Relaxed structures: KZn4P3

In KZn4P3, every K atom was replaced by Rb or Cs. Each began in the structure of KZn4P3, and the atoms and the lattice relaxed within its symmetry.

KZn4P3 (R-3m), relaxed in PBEsol (VASP):
{"group": "R-3m", "cell": {"a": 3.994, "c": 33.796}, "sites": [["K", "3a", 0, 0, 0], ["P", "3b", 0, 0, 0.5], ["P", "6c", 0, 0, 0.2656], ["Zn", "6c", 0, 0, 0.1964], ["Zn", "6c", 0, 0, 0.4147]]}

KZn4P3 (R-3m), relaxed in r2SCAN (VASP):
{"group": "R-3m", "cell": {"a": 4.013, "c": 34.246}, "sites": [["K", "3a", 0, 0, 0], ["P", "3b", 0, 0, 0.5], ["P", "6c", 0, 0, 0.2651], ["Zn", "6c", 0, 0, 0.1965], ["Zn", "6c", 0, 0, 0.413]]}

KZn4P3 (R-3m), relaxed in PBEsol+D3(BJ) (SIESTA):
{"group": "R-3m", "cell": {"a": 3.96, "c": 32.932}, "sites": [["K", "3a", 0, 0, 0], ["P", "3b", 0, 0, 0.5], ["P", "6c", 0, 0, 0.2678], ["Zn", "6c", 0, 0, 0.1971], ["Zn", "6c", 0, 0, 0.4158]]}

RbZn4P3 (R-3m), relaxed in PBEsol (VASP):
{"group": "R-3m", "cell": {"a": 4.003, "c": 34.711}, "sites": [["P", "3b", 0, 0, 0.5], ["P", "6c", 0, 0, 0.2628], ["Rb", "3a", 0, 0, 0], ["Zn", "6c", 0, 0, 0.1955], ["Zn", "6c", 0, 0, 0.4172]]}

RbZn4P3 (R-3m), relaxed in PBEsol+D3(BJ) (SIESTA):
{"group": "R-3m", "cell": {"a": 3.968, "c": 33.984}, "sites": [["P", "3b", 0, 0, 0.5], ["P", "6c", 0, 0, 0.2646], ["Rb", "3a", 0, 0, 0], ["Zn", "6c", 0, 0, 0.1961], ["Zn", "6c", 0, 0, 0.4186]]}

CsZn4P3 (R-3m), relaxed in PBEsol (VASP):
{"group": "R-3m", "cell": {"a": 4.011, "c": 35.723}, "sites": [["Cs", "3a", 0, 0, 0], ["P", "3b", 0, 0, 0.5], ["P", "6c", 0, 0, 0.26], ["Zn", "6c", 0, 0, 0.1946], ["Zn", "6c", 0, 0, 0.4197]]}

CsZn4P3 (R-3m), relaxed in r2SCAN (VASP):
{"group": "R-3m", "cell": {"a": 4.031, "c": 36.434}, "sites": [["Cs", "3a", 0, 0, 0], ["P", "3b", 0, 0, 0.5], ["P", "6c", 0, 0, 0.2588], ["Zn", "6c", 0, 0, 0.1945], ["Zn", "6c", 0, 0, 0.4189]]}

RbZn4P3 (R-3m), held on the lattice of KZn4P3, relaxed in PBEsol (VASP):
{"group": "R-3m", "cell": {"a": 3.994, "c": 33.796}, "sites": [["P", "3b", 0, 0, 0.5], ["P", "6c", 0, 0, 0.264], ["Rb", "3a", 0, 0, 0], ["Zn", "6c", 0, 0, 0.1955], ["Zn", "6c", 0, 0, 0.417]]}

RbZn4P3 (R-3m), held on the lattice of KZn4P3, relaxed in r2SCAN (VASP):
{"group": "R-3m", "cell": {"a": 4.013, "c": 34.251}, "sites": [["P", "3b", 0, 0, 0.5], ["P", "6c", 0, 0, 0.2631], ["Rb", "3a", 0, 0, 0], ["Zn", "6c", 0, 0, 0.1953], ["Zn", "6c", 0, 0, 0.4161]]}
